Relaxed structures: CdGeBr4

In CdGeBr4, every Br atom was replaced by Cl or I. Each began in the structure of CdGeBr4, and the atoms and the lattice relaxed within its symmetry.

CdGeBr4 (C2/m), relaxed in BEEF-vdW (VASP):
{"group": "C2/m", "cell": {"a": 15.141, "b": 4.112, "c": 7.159, "beta": 118.15}, "sites": [["Br", "4i", 0.1194, 0.5, 0.2831], ["Br", "4i", 0.1204, 0, 0.7898], ["Cd", "2a", 0, 0, 0], ["Ge", "2d", 0, 0.5, 0.5]]}

CdGeBr4 (C2/m), relaxed in LDA (SIESTA):
{"group": "C2/m", "cell": {"a": 13.932, "b": 3.932, "c": 6.817, "beta": 119.15}, "sites": [["Br", "4i", 0.13, 0.5, 0.9675], ["Br", "4i", 0.1316, 0, 0.4605], ["Cd", "2a", 0, 0, 0], ["Ge", "2d", 0, 0.5, 0.5]]}

CdGeCl4 (C2/m), unstable to distortion according to a learned potential, relaxed in r2SCAN+rVV10 (VASP):
{"group": "C2/m", "cell": {"a": 13.421, "b": 3.846, "c": 6.699, "beta": 119.85}, "sites": [["Cd", "2a", 0, 0, 0], ["Cl", "4i", 0.1246, 0.5, 0.2875], ["Cl", "4i", 0.1257, 0, 0.7962], ["Ge", "2d", 0, 0.5, 0.5]]}

CdGeCl4 (C2/m), unstable to distortion according to a learned potential, relaxed in LDA (SIESTA):
{"group": "C2/m", "cell": {"a": 13.028, "b": 3.797, "c": 6.607, "beta": 120.46}, "sites": [["Cd", "2a", 0, 0, 0], ["Cl", "4i", 0.1292, 0.5, 0.2905], ["Cl", "4i", 0.1307, 0, 0.8031], ["Ge", "2d", 0, 0.5, 0.5]]}

CdGeI4 (C2/m), relaxed in BEEF-vdW (VASP):
{"group": "C2/m", "cell": {"a": 16.565, "b": 4.368, "c": 7.566, "beta": 117.08}, "sites": [["Cd", "2a", 0, 0, 0], ["Ge", "2d", 0, 0.5, 0.5], ["I", "4i", 0.1188, 0.5, 0.9531], ["I", "4i", 0.1196, 0, 0.4527]]}

CdGeI4 (C2/m), relaxed in LDA (SIESTA):
{"group": "C2/m", "cell": {"a": 15.155, "b": 4.184, "c": 7.202, "beta": 117.98}, "sites": [["Cd", "2a", 0, 0, 0], ["Ge", "2d", 0, 0.5, 0.5], ["I", "4i", 0.1292, 0.5, 0.9639], ["I", "4i", 0.1305, 0, 0.4622]]}

CdGeCl4 (C2/m), held on the lattice of CdGeBr4, relaxed in rev-vdW-DF2 (VASP):
{"group": "C2/m", "cell": {"a": 14.372, "b": 4.015, "c": 6.969, "beta": 118.9}, "sites": [["Cd", "2a", 0, 0, 0], ["Cl", "4i", 0.1114, 0.5, 0.9484], ["Cl", "4i", 0.1123, 0, 0.4399], ["Ge", "2d", 0, 0.5, 0.5]]}

CdGeCl4 (C2/m), held on the lattice of CdGeBr4, relaxed in r2SCAN+rVV10 (VASP):
{"group": "C2/m", "cell": {"a": 14.389, "b": 3.99, "c": 6.93, "beta": 118.74}, "sites": [["Cd", "2a", 0, 0, 0], ["Cl", "4i", 0.1102, 0.5, 0.9473], ["Cl", "4i", 0.1111, 0, 0.439], ["Ge", "2d", 0, 0.5, 0.5]]}

CdGeCl4 (C2/m), held on the lattice of CdGeBr4, relaxed in LDA (SIESTA):
{"group": "C2/m", "cell": {"a": 13.939, "b": 3.933, "c": 6.818, "beta": 119.18}, "sites": [["Cd", "2a", 0, 0, 0], ["Cl", "4i", 0.1144, 0.5, 0.9532], ["Cl", "4i", 0.1158, 0, 0.442], ["Ge", "2d", 0, 0.5, 0.5]]}
